Relaxed structures: Nb3CN2

In Nb3CN2, one Nb atom in 24 (site 1 of 2) was replaced by Sb, Hf or Ta. All runs used one cell of 48 atoms, in which the atoms and the lattice relaxed.

Nb3CN2 (R32), relaxed in HSE06:
{"group": "R32", "cell": {"a": 5.189, "c": 16.363}, "sites": [["C", "6c", 0, 0, 0.4166], ["N", "6c", 0, 0, 0.0832], ["N", "6c", 0, 0, 0.2498], ["Nb", "9d", 0, 0.3341, 0], ["Nb", "9e", 0, 0.6678, 0.5]]}

Nb3CN2 (R32), relaxed in HISS:
{"group": "R32", "cell": {"a": 5.174, "c": 16.325}, "sites": [["C", "6c", 0, 0, 0.4166], ["N", "6c", 0, 0, 0.0832], ["N", "6c", 0, 0, 0.2497], ["Nb", "9d", 0, 0.3342, 0], ["Nb", "9e", 0, 0.6681, 0.5]]}

Sb substituting for Nb (site 1 of 2) in Nb3CN2 (R32), 1 in 24, relaxed in r2SCAN:
{"group": "C2", "cell": {"a": 12.6, "b": 10.486, "c": 8.19, "beta": 103.9}, "sites": [["C", "4c", 0.0831, 0.4995, 0.9152], ["C", "4c", 0.084, 0.9987, 0.9171], ["C", "4c", 0.1661, 0.7509, 0.584], ["C", "4c", 0.1712, 0.2486, 0.5833], ["N", "4c", 0.0001, 0.751, 0.7507], ["N", "4c", 0.0004, 0.2449, 0.2369], ["N", "4c", 0.0829, 0.0007, 0.4166], ["N", "4c", 0.0896, 0.5104, 0.4118], ["N", "4c", 0.1663, 0.7498, 0.0819], ["N", "4c", 0.1676, 0.2496, 0.0826], ["N", "4c", 0.2492, 0.4994, 0.7485], ["N", "4c", 0.25, 0.5, 0.2483], ["Nb", "2a", 0, 0.1636, 0], ["Nb", "2a", 0, 0.6655, 0], ["Nb", "2b", 0, 0.8335, 0.5], ["Nb", "4c", 0.0831, 0.585, 0.6656], ["Nb", "4c", 0.0832, 0.4172, 0.1645], ["Nb", "4c", 0.0833, 0.9169, 0.1661], ["Nb", "4c", 0.0839, 0.0823, 0.6695], ["Nb", "4c", 0.1661, 0.8329, 0.8338], ["Nb", "4c", 0.1663, 0.6683, 0.3307], ["Nb", "4c", 0.167, 0.3329, 0.8339], ["Nb", "4c", 0.1685, 0.1661, 0.3325], ["Nb", "4c", 0.2487, 0.9173, 0.5016], ["Nb", "4c", 0.2495, 0.5822, 0.9993], ["Sb", "2b", 0, 0.3286, 0.5]]}

Sb substituting for Nb (site 1 of 2) in Nb3CN2 (R32), 1 in 24, relaxed in PBEsol:
{"group": "C2", "cell": {"a": 12.487, "b": 10.431, "c": 8.131, "beta": 103.62}, "sites": [["C", "4c", 0.0831, 0.4995, 0.9156], ["C", "4c", 0.084, 0.9984, 0.9172], ["C", "4c", 0.1663, 0.7509, 0.5836], ["C", "4c", 0.1715, 0.2485, 0.5838], ["N", "4c", 0.0001, 0.2446, 0.2364], ["N", "4c", 0.0002, 0.751, 0.7508], ["N", "4c", 0.0829, 0.0007, 0.4166], ["N", "4c", 0.0892, 0.5103, 0.4121], ["N", "4c", 0.1662, 0.7498, 0.0817], ["N", "4c", 0.1674, 0.2495, 0.0829], ["N", "4c", 0.2495, 0.4995, 0.7487], ["N", "4c", 0.2497, 0.4999, 0.2484], ["Nb", "2a", 0, 0.1633, 0], ["Nb", "2a", 0, 0.6657, 0], ["Nb", "2b", 0, 0.8335, 0.5], ["Nb", "4c", 0.0832, 0.4168, 0.1648], ["Nb", "4c", 0.0833, 0.585, 0.666], ["Nb", "4c", 0.0834, 0.9165, 0.1664], ["Nb", "4c", 0.084, 0.0823, 0.6692], ["Nb", "4c", 0.1661, 0.6684, 0.3303], ["Nb", "4c", 0.1663, 0.8329, 0.8337], ["Nb", "4c", 0.1672, 0.3331, 0.834], ["Nb", "4c", 0.1681, 0.166, 0.3324], ["Nb", "4c", 0.2488, 0.9176, 0.5014], ["Nb", "4c", 0.2497, 0.5824, 0.9995], ["Sb", "2b", 0, 0.3302, 0.5]]}

Sb substituting for Nb (site 1 of 2) in Nb3CN2 (R32), 1 in 24, relaxed in HSE06:
{"group": "C2", "cell": {"a": 12.503, "b": 10.424, "c": 8.136, "beta": 103.8}, "sites": [["C", "4c", 0.0832, 0.4995, 0.9154], ["C", "4c", 0.084, 0.9987, 0.9172], ["C", "4c", 0.1662, 0.7508, 0.5839], ["C", "4c", 0.1707, 0.2487, 0.583], ["N", "4c", 0, 0.751, 0.2495], ["N", "4c", 0.0002, 0.2448, 0.2372], ["N", "4c", 0.083, 0.0004, 0.4166], ["N", "4c", 0.0896, 0.5105, 0.4118], ["N", "4c", 0.1663, 0.7498, 0.082], ["N", "4c", 0.1675, 0.2495, 0.0826], ["N", "4c", 0.2493, 0.4996, 0.7486], ["N", "4c", 0.2499, 0.4999, 0.2483], ["Nb", "2a", 0, 0.1639, 0], ["Nb", "2a", 0, 0.6655, 0], ["Nb", "2b", 0, 0.8334, 0.5], ["Nb", "4c", 0.083, 0.5852, 0.6656], ["Nb", "4c", 0.083, 0.417, 0.1645], ["Nb", "4c", 0.0835, 0.9169, 0.1662], ["Nb", "4c", 0.0839, 0.0821, 0.6698], ["Nb", "4c", 0.1662, 0.8327, 0.8339], ["Nb", "4c", 0.1665, 0.6682, 0.3307], ["Nb", "4c", 0.1671, 0.3329, 0.834], ["Nb", "4c", 0.1682, 0.166, 0.3325], ["Nb", "4c", 0.2488, 0.9174, 0.5017], ["Nb", "4c", 0.2495, 0.5822, 0.9994], ["Sb", "2b", 0, 0.3296, 0.5]]}

Hf substituting for Nb (site 1 of 2) in Nb3CN2 (R32), 1 in 24, relaxed in r2SCAN:
{"group": "C2", "cell": {"a": 12.547, "b": 10.465, "c": 8.157, "beta": 103.42}, "sites": [["C", "4c", 0.0835, 0.4998, 0.9171], ["C", "4c", 0.0837, 0.9999, 0.9172], ["C", "4c", 0.1671, 0.2507, 0.5834], ["C", "4c", 0.1687, 0.7486, 0.5859], ["Hf", "2b", 0, 0.8344, 0.5], ["N", "4c", 0.0001, 0.2504, 0.2494], ["N", "4c", 0.0003, 0.7487, 0.7529], ["N", "4c", 0.0832, 0.4994, 0.4168], ["N", "4c", 0.0837, 0.0023, 0.4166], ["N", "4c", 0.1662, 0.2498, 0.0827], ["N", "4c", 0.1669, 0.7499, 0.0842], ["N", "4c", 0.2492, 0.9993, 0.2503], ["N", "4c", 0.2493, 0.5006, 0.2498], ["Nb", "2a", 0, 0.1656, 0], ["Nb", "2a", 0, 0.6664, 0], ["Nb", "2b", 0, 0.3332, 0.5], ["Nb", "4c", 0.0822, 0.9169, 0.1662], ["Nb", "4c", 0.083, 0.4171, 0.1661], ["Nb", "4c", 0.0842, 0.582, 0.6688], ["Nb", "4c", 0.0845, 0.0859, 0.6685], ["Nb", "4c", 0.1664, 0.3336, 0.8331], ["Nb", "4c", 0.1665, 0.6667, 0.335], ["Nb", "4c", 0.1665, 0.1667, 0.3338], ["Nb", "4c", 0.168, 0.8335, 0.8354], ["Nb", "4c", 0.2498, 0.916, 0.501], ["Nb", "4c", 0.2499, 0.0827, 0]]}

Hf substituting for Nb (site 1 of 2) in Nb3CN2 (R32), 1 in 24, relaxed in PBEsol:
{"group": "C2", "cell": {"a": 12.436, "b": 10.41, "c": 8.098, "beta": 103.19}, "sites": [["C", "4c", 0.0835, 0.9997, 0.9171], ["C", "4c", 0.0836, 0.5, 0.9172], ["C", "4c", 0.1671, 0.7506, 0.5833], ["C", "4c", 0.169, 0.2486, 0.5858], ["Hf", "2b", 0, 0.3342, 0.5], ["N", "4c", 0, 0.7504, 0.7506], ["N", "4c", 0.0004, 0.2486, 0.7532], ["N", "4c", 0.0833, 0.9995, 0.4168], ["N", "4c", 0.0838, 0.5025, 0.4163], ["N", "4c", 0.1662, 0.7498, 0.0827], ["N", "4c", 0.1669, 0.2498, 0.0841], ["N", "4c", 0.2493, 0.4994, 0.2501], ["N", "4c", 0.2494, 0.0005, 0.2498], ["Nb", "2a", 0, 0.1665, 0], ["Nb", "2a", 0, 0.666, 0], ["Nb", "2b", 0, 0.8332, 0.5], ["Nb", "4c", 0.0825, 0.4167, 0.1666], ["Nb", "4c", 0.0832, 0.9169, 0.1664], ["Nb", "4c", 0.084, 0.0822, 0.6683], ["Nb", "4c", 0.0843, 0.5855, 0.6682], ["Nb", "4c", 0.1663, 0.6666, 0.3332], ["Nb", "4c", 0.1664, 0.8335, 0.8332], ["Nb", "4c", 0.1665, 0.1666, 0.3345], ["Nb", "4c", 0.1678, 0.3334, 0.8351], ["Nb", "4c", 0.2498, 0.4164, 0.5008], ["Nb", "4c", 0.2499, 0.5829, 0]]}

Hf substituting for Nb (site 1 of 2) in Nb3CN2 (R32), 1 in 24, relaxed in HSE06:
{"group": "C2", "cell": {"a": 12.458, "b": 10.405, "c": 8.103, "beta": 103.32}, "sites": [["C", "4c", 0.0835, 0.4998, 0.9172], ["C", "4c", 0.0837, 0.9998, 0.9173], ["C", "4c", 0.1673, 0.2508, 0.5833], ["C", "4c", 0.169, 0.7485, 0.5864], ["Hf", "2b", 0, 0.8346, 0.5], ["N", "4c", 0.0001, 0.2504, 0.2494], ["N", "4c", 0.0005, 0.7483, 0.7535], ["N", "4c", 0.0832, 0.4993, 0.4169], ["N", "4c", 0.0838, 0.0028, 0.4165], ["N", "4c", 0.1661, 0.2497, 0.0826], ["N", "4c", 0.1669, 0.7498, 0.0843], ["N", "4c", 0.2492, 0.9992, 0.2502], ["N", "4c", 0.2493, 0.5008, 0.2498], ["Nb", "2a", 0, 0.1655, 0], ["Nb", "2a", 0, 0.6665, 0], ["Nb", "2b", 0, 0.3333, 0.5], ["Nb", "4c", 0.0821, 0.9167, 0.1663], ["Nb", "4c", 0.0832, 0.417, 0.1663], ["Nb", "4c", 0.0843, 0.5817, 0.6693], ["Nb", "4c", 0.0845, 0.0864, 0.6687], ["Nb", "4c", 0.1663, 0.3335, 0.8332], ["Nb", "4c", 0.1665, 0.6665, 0.3351], ["Nb", "4c", 0.1665, 0.1666, 0.3337], ["Nb", "4c", 0.1683, 0.8333, 0.836], ["Nb", "4c", 0.2498, 0.9163, 0.501], ["Nb", "4c", 0.2499, 0.0827, 0]]}

Ta substituting for Nb (site 1 of 2) in Nb3CN2 (R32), 1 in 24, relaxed in r2SCAN:
{"group": "C2", "cell": {"a": 12.538, "b": 10.437, "c": 8.157, "beta": 103.65}, "sites": [["C", "4c", 0.0833, 0.0002, 0.9166], ["C", "4c", 0.0834, 0.5001, 0.9169], ["C", "4c", 0.1661, 0.2503, 0.5829], ["C", "4c", 0.1667, 0.7499, 0.5835], ["N", "4c", 0.0003, 0.7499, 0.2498], ["N", "4c", 0.0006, 0.2508, 0.2514], ["N", "4c", 0.0827, 0.4986, 0.4172], ["N", "4c", 0.0833, 0.9998, 0.4167], ["N", "4c", 0.1668, 0.2501, 0.0832], ["N", "4c", 0.1668, 0.75, 0.0834], ["N", "4c", 0.2496, 0.0001, 0.2501], ["N", "4c", 0.2498, 0.5, 0.2504], ["Nb", "2a", 0, 0.1663, 0], ["Nb", "2a", 0, 0.6662, 0], ["Nb", "2b", 0, 0.8327, 0.5], ["Nb", "4c", 0.083, 0.917, 0.1659], ["Nb", "4c", 0.083, 0.4172, 0.1657], ["Nb", "4c", 0.0834, 0.0833, 0.6668], ["Nb", "4c", 0.0838, 0.5836, 0.6677], ["Nb", "4c", 0.1664, 0.8336, 0.833], ["Nb", "4c", 0.1666, 0.3339, 0.8331], ["Nb", "4c", 0.1671, 0.6669, 0.3343], ["Nb", "4c", 0.1672, 0.1668, 0.3339], ["Nb", "4c", 0.2498, 0.9159, 0.4999], ["Nb", "4c", 0.2499, 0.083, 0.9998], ["Ta", "2b", 0, 0.333, 0.5]]}

Ta substituting for Nb (site 1 of 2) in Nb3CN2 (R32), 1 in 24, relaxed in PBEsol:
{"group": "C2", "cell": {"a": 12.428, "b": 10.383, "c": 8.098, "beta": 103.39}, "sites": [["C", "4c", 0.0832, 0.5001, 0.9167], ["C", "4c", 0.0834, 0.0001, 0.9169], ["C", "4c", 0.1663, 0.7501, 0.583], ["C", "4c", 0.1667, 0.25, 0.5834], ["N", "4c", 0.0003, 0.2499, 0.2498], ["N", "4c", 0.0005, 0.7506, 0.2511], ["N", "4c", 0.0829, 0.9989, 0.4171], ["N", "4c", 0.0833, 0.4998, 0.4167], ["N", "4c", 0.1667, 0.25, 0.0834], ["N", "4c", 0.1668, 0.7501, 0.0832], ["N", "4c", 0.2497, 0.5001, 0.2501], ["N", "4c", 0.2499, 0, 0.2503], ["Nb", "2a", 0, 0.1665, 0], ["Nb", "2a", 0, 0.6666, 0], ["Nb", "2b", 0, 0.3329, 0.5], ["Nb", "4c", 0.0831, 0.4169, 0.1663], ["Nb", "4c", 0.0832, 0.917, 0.166], ["Nb", "4c", 0.0834, 0.5832, 0.6668], ["Nb", "4c", 0.0837, 0.0836, 0.6676], ["Nb", "4c", 0.1664, 0.3335, 0.8331], ["Nb", "4c", 0.1667, 0.8338, 0.8332], ["Nb", "4c", 0.1669, 0.1667, 0.3339], ["Nb", "4c", 0.167, 0.6667, 0.3335], ["Nb", "4c", 0.2498, 0.4163, 0.4999], ["Nb", "4c", 0.2499, 0.5831, 0.9998], ["Ta", "2b", 0, 0.833, 0.5]]}

Ta substituting for Nb (site 1 of 2) in Nb3CN2 (R32), 1 in 24, relaxed in HSE06:
{"group": "C2", "cell": {"a": 12.448, "b": 10.376, "c": 8.103, "beta": 103.55}, "sites": [["C", "4c", 0.0833, 0.5001, 0.9166], ["C", "4c", 0.0834, 0.0001, 0.9169], ["C", "4c", 0.1663, 0.7501, 0.5831], ["C", "4c", 0.1667, 0.25, 0.5834], ["N", "4c", 0.0003, 0.25, 0.2498], ["N", "4c", 0.0005, 0.7506, 0.251], ["N", "4c", 0.0829, 0.999, 0.4171], ["N", "4c", 0.0833, 0.4998, 0.4167], ["N", "4c", 0.1667, 0.25, 0.0833], ["N", "4c", 0.1668, 0.7501, 0.0832], ["N", "4c", 0.2496, 0.5001, 0.2501], ["N", "4c", 0.2498, 0.9999, 0.2504], ["Nb", "2a", 0, 0.1663, 0], ["Nb", "2a", 0, 0.6665, 0], ["Nb", "2b", 0, 0.3328, 0.5], ["Nb", "4c", 0.083, 0.4169, 0.1661], ["Nb", "4c", 0.0831, 0.9171, 0.1658], ["Nb", "4c", 0.0834, 0.5831, 0.6669], ["Nb", "4c", 0.0838, 0.0837, 0.6677], ["Nb", "4c", 0.1664, 0.3335, 0.833], ["Nb", "4c", 0.1667, 0.8339, 0.8333], ["Nb", "4c", 0.167, 0.1668, 0.3341], ["Nb", "4c", 0.1671, 0.6667, 0.3338], ["Nb", "4c", 0.2497, 0.4161, 0.4998], ["Nb", "4c", 0.2499, 0.583, 0.9998], ["Ta", "2b", 0, 0.8331, 0.5]]}

Ta substituting for Nb (site 1 of 2) in Nb3CN2 (R32), 1 in 24, relaxed in HISS:
{"group": "C2", "cell": {"a": 12.417, "b": 10.347, "c": 8.082, "beta": 103.57}, "sites": [["C", "4c", 0.0833, 0.0001, 0.9166], ["C", "4c", 0.0835, 0.5001, 0.9169], ["C", "4c", 0.1662, 0.2502, 0.5831], ["C", "4c", 0.1667, 0.75, 0.5835], ["N", "4c", 0.0004, 0.7499, 0.2497], ["N", "4c", 0.0005, 0.2506, 0.2511], ["N", "4c", 0.0828, 0.4989, 0.4172], ["N", "4c", 0.0833, 0.9998, 0.4167], ["N", "4c", 0.1668, 0.75, 0.0833], ["N", "4c", 0.1668, 0.2501, 0.0832], ["N", "4c", 0.2495, 0.0001, 0.2501], ["N", "4c", 0.2497, 0.4999, 0.2504], ["Nb", "2a", 0, 0.1663, 0], ["Nb", "2a", 0, 0.6661, 0], ["Nb", "2b", 0, 0.8328, 0.5], ["Nb", "4c", 0.0829, 0.917, 0.1658], ["Nb", "4c", 0.0829, 0.4172, 0.1655], ["Nb", "4c", 0.0835, 0.0831, 0.667], ["Nb", "4c", 0.0839, 0.5838, 0.6679], ["Nb", "4c", 0.1664, 0.8336, 0.833], ["Nb", "4c", 0.1667, 0.3339, 0.8332], ["Nb", "4c", 0.1672, 0.6669, 0.3344], ["Nb", "4c", 0.1672, 0.1667, 0.334], ["Nb", "4c", 0.2497, 0.9159, 0.4998], ["Nb", "4c", 0.2499, 0.0829, 0.9997], ["Ta", "2b", 0, 0.3331, 0.5]]}
